Computed properties of Li2PbWO6 (P4/m)

This crystal was derived from Li2SnWO6 (P4/m; itself made from NaTaO3 by substitution) by replacing Sn by Ti, then replacing Ti by Pb.

Method
The DFT code relaxed the cell in PBEsol, with the DFT code's soft PAW datasets, plane waves to 420 eV, Gaussian smearing of 0.02 eV. That geometry also served for the hybrid HSE06. A copy was also relaxed with the machine-learned potential PET-MAD-S 1.6.

Computing times, on virtual CPUs of a shared Intel Xeon (Granite Rapids) server
Method | k-points | One run
PBEsol | 5×5×7 | 29 s on 1 CPU
r2SCAN+rVV10 | 5×5×7 | 78 s on 2 CPUs
HSE06 | 3×3×4 | 63 s on 1 CPU
PET-MAD-S 1.6 | n/a | under 1 s on 1 CPU
One run is the wall time to compute the 10-atom cell from scratch, at fixed geometry with those k-points, plus any analysis of its bands, orbitals and charges, which differs between methods.

A machine-learned potential finds that this structure, once disturbed, distorts and gains at least 127 meV per atom. Spin-orbit coupling is left out of the properties listed below, though the crystal holds Pb and W.

Structure
The crystal is tetragonal, P4/m (No. 83), with a = 5.497 Å, c = 3.960 Å. Its sites are Li 2f (0, 1/2, 1/2); O 4j (0.189, 0.352, 0), 1b (0, 0, 1/2), 1d (1/2, 1/2, 1/2); Pb 1a (0, 0, 0); W 1c (1/2, 1/2, 0). Li has 8 O at 2.38 to 2.75 Å; Pb has 6 O at 1.98 to 2.19 Å; W has 6 O at 1.89 to 1.98 Å.

Properties
Property | PBEsol | HSE06 | PET-MAD-S 1.6
Band gap (eV) | 0.21 | 1.50 | n/a
Formation energy (eV/atom) | −1.656 | n/a | n/a
Volume per atom (Å³) | 11.97 | n/a | 12.00
Bulk modulus (GPa) | 131 | n/a | 135
Shear modulus (GPa) | 59 | n/a | 58
Highest TO phonon at Γ (cm⁻¹) | 866 | n/a | 883

The PBEsol gap is so narrow that the bands may be crossed or inverted.

Stability
At 0 K, PBEsol finds it unstable, with imaginary vibration at the zone centre (down to 257i cm⁻¹).